Relaxed structures: CsLi2YBr6

One point defect at a time was put into CsLi2YBr6: Br vacancy (site 4 of 6); Br vacancy (site 6 of 6). The perfect cell has 30 atoms. Its lattice was held, and the atoms relaxed.

A neutral Br vacancy (site 4 of 6) in CsLi2YBr6 (P1), 30-atom cell, spin-polarized, relaxed in HSE06:
29
Lattice="5.2885 -3.6783 -7.0686 -5.7073 3.228 -7.0593 11.2429 6.9185 -0.0219" pbc="T T T"
Br 6.166 5.181 -11.858
Li 8.056 3.544 -11.81
Br -0.061 1.292 -10.765
Br 7.229 1.392 -10.794
Br 2.604 4.428 -10.369
Br 9.869 4.784 -10.409
Y 1.158 -1.003 -9.576
Y 4.849 5.875 -9.553
Li 9.23 7.129 -9.444
Li 5.562 1.434 -8.861
Br 6.931 7.532 -8.796
Br 3.222 0.463 -8.589
Br 12.972 3.627 -8.183
Br 5.69 3.796 -7.97
Br 10.753 6.777 -7.363
Br 7.016 -0.023 -7.304
Br 3.402 6.89 -7.283
Cs 5.376 -3.403 -7.134
Cs 9.234 3.094 -7.1
Cs 1.336 3.34 -7.02
Br -2.999 1.901 -4.871
Li 6.452 0.307 -4.766
Br 4.397 1.697 -4.841
Li 10.163 7.145 -4.774
Br 9.303 4.876 -3.843
Br 0.742 1.419 -3.51
Y 3.144 2.586 -2.592
Li 7.612 4.899 -1.913
Br 5.418 3.746 -1.517

A neutral Br vacancy (site 4 of 6) in CsLi2YBr6 (P1), 30-atom cell, spin-polarized, relaxed in PBEsol:
29
Lattice="5.2457 -3.6159 -6.9591 -5.6186 3.1449 -6.9033 11.1426 6.8273 -0.042" pbc="T T T"
Br 6.117 5.056 -11.711
Li 8.058 3.504 -11.617
Br 7.334 1.31 -10.619
Br 0.063 1.36 -10.551
Br 9.716 4.896 -10.255
Br 2.587 4.403 -10.151
Y 1.139 -0.997 -9.416
Y 4.881 5.766 -9.397
Li 9.231 7.387 -9.176
Li 5.55 1.296 -8.797
Br 6.879 7.44 -8.573
Br 3.263 0.316 -8.36
Br 12.747 3.484 -8.128
Br 5.684 3.643 -7.879
Br -0.407 -0.097 -7.156
Br 6.991 -0.112 -7.168
Cs 9.183 3.048 -7.089
Br 3.437 6.746 -7.136
Cs 5.138 -3.374 -6.941
Cs 1.462 3.223 -6.906
Br 4.316 1.762 -4.834
Br -2.994 1.88 -4.818
Li 6.391 0.405 -4.712
Li 10.062 7.068 -4.695
Br 9.232 4.801 -3.854
Br 0.718 1.398 -3.346
Y 3.148 2.448 -2.497
Li 7.524 4.696 -1.961
Br 5.389 3.514 -1.345

A neutral Br vacancy (site 4 of 6) in CsLi2YBr6 (P1), 30-atom cell, spin-polarized, relaxed in r2SCAN:
29
Lattice="5.2955 -3.6679 -7.0353 -5.6801 3.1995 -6.9899 11.2317 6.8947 -0.039" pbc="T T T"
Li 8.087 3.526 -11.755
Br 6.187 5.153 -11.817
Br 7.332 1.37 -10.712
Br 0.002 1.351 -10.648
Br 9.849 4.843 -10.393
Br 2.631 4.41 -10.309
Y 1.175 -1 -9.523
Y 4.888 5.849 -9.503
Li 9.262 7.214 -9.348
Li 5.602 1.382 -8.836
Br 6.94 7.531 -8.721
Br 3.287 0.382 -8.503
Br 12.907 3.565 -8.187
Br 5.707 3.746 -7.93
Br 10.788 6.746 -7.293
Br 7.036 -0.086 -7.24
Br 3.444 6.852 -7.22
Cs 9.24 3.057 -7.127
Cs 5.235 -3.41 -7.033
Cs 1.428 3.301 -6.964
Br 4.367 1.728 -4.861
Br -3.004 1.917 -4.865
Li 6.44 0.354 -4.76
Li 10.143 7.127 -4.765
Br 9.287 4.861 -3.867
Br 0.718 1.4 -3.433
Y 3.158 2.486 -2.531
Li 7.592 4.825 -1.94
Br 5.441 3.631 -1.448

A neutral Br vacancy (site 6 of 6) in CsLi2YBr6 (P1), 30-atom cell, spin-polarized, relaxed in HSE06:
29
Lattice="5.2885 -3.6783 -7.0686 -5.7073 3.228 -7.0593 11.2429 6.9185 -0.0219" pbc="T T T"
Cs -0.402 -0.4 -14.075
Br 5.832 4.784 -11.954
Li 8.038 3.536 -11.866
Br 7.354 1.254 -10.807
Br 0.065 1.365 -10.745
Br 9.882 4.734 -10.572
Y 4.777 5.804 -9.658
Y 1.043 -1.068 -9.572
Li 5.531 1.244 -8.956
Li -1.904 1.289 -8.989
Br 6.959 7.386 -8.932
Br 3.235 0.278 -8.596
Br 5.441 3.623 -8.117
Br 12.895 3.613 -8.101
Br -1.869 3.629 -8.017
Br 7.023 -0.051 -7.268
Br 3.377 6.835 -7.337
Br 10.748 6.81 -7.335
Cs 9.086 3.285 -7.242
Cs 1.736 3.245 -7.058
Br -2.992 1.789 -4.787
Br 4.526 1.809 -4.754
Li 10.221 7.132 -4.737
Li 6.615 0.424 -4.61
Br 9.302 4.846 -3.901
Br 0.84 1.33 -3.391
Y 3.182 2.588 -2.497
Li 7.642 4.93 -1.951
Br 5.355 4.009 -1.627

A neutral Br vacancy (site 6 of 6) in CsLi2YBr6 (P1), 30-atom cell, spin-polarized, relaxed in PBEsol:
29
Lattice="5.2457 -3.6159 -6.9591 -5.6186 3.1449 -6.9033 11.1426 6.8273 -0.042" pbc="T T T"
Br 5.74 4.633 -11.788
Li 8.011 3.538 -11.689
Br 7.431 1.29 -10.595
Br 0.223 1.405 -10.497
Br 9.735 4.87 -10.394
Y 4.785 5.691 -9.496
Y 1.076 -1.054 -9.371
Li 5.519 1.146 -8.852
Li -1.844 1.159 -8.895
Br 6.863 7.364 -8.84
Br 3.26 0.186 -8.308
Br 5.4 3.516 -7.976
Br 12.739 3.502 -7.972
Br -1.875 3.458 -7.831
Cs 9.04 3.187 -7.233
Br 3.432 6.712 -7.187
Br 10.674 6.688 -7.181
Br 7.012 -0.041 -7.108
Cs 5.251 -3.47 -6.891
Cs 1.732 3.197 -6.935
Br -3.007 1.71 -4.703
Br 4.464 1.756 -4.697
Li 10.139 7.013 -4.648
Li 6.663 0.53 -4.515
Br 9.176 4.735 -3.939
Br 0.758 1.452 -3.303
Y 3.181 2.518 -2.43
Li 7.581 4.796 -1.979
Br 5.377 3.805 -1.478

A neutral Br vacancy (site 6 of 6) in CsLi2YBr6 (P1), 30-atom cell, spin-polarized, relaxed in r2SCAN:
29
Lattice="5.2955 -3.6679 -7.0353 -5.6801 3.1995 -6.9899 11.2317 6.8947 -0.039" pbc="T T T"
Br 5.808 4.725 -11.917
Li 8.047 3.54 -11.82
Br 7.42 1.277 -10.72
Br 0.158 1.395 -10.641
Br 9.865 4.786 -10.54
Y 4.771 5.752 -9.613
Y 1.074 -1.068 -9.502
Li -1.885 1.246 -8.947
Li 5.558 1.213 -8.895
Br 6.955 7.368 -8.933
Br 3.292 0.202 -8.477
Br 5.443 3.586 -8.05
Br 12.867 3.574 -8.046
Br -1.872 3.563 -7.926
Cs 9.088 3.261 -7.275
Br 3.416 6.795 -7.272
Br 10.755 6.768 -7.28
Br 7.058 -0.059 -7.196
Cs 5.296 -3.581 -6.988
Cs 1.738 3.195 -6.983
Br -3 1.76 -4.76
Br 4.53 1.785 -4.735
Li 10.213 7.085 -4.724
Li 6.705 0.483 -4.566
Br 9.249 4.816 -3.929
Br 0.822 1.366 -3.385
Y 3.196 2.564 -2.47
Li 7.638 4.908 -1.95
Br 5.393 3.929 -1.569
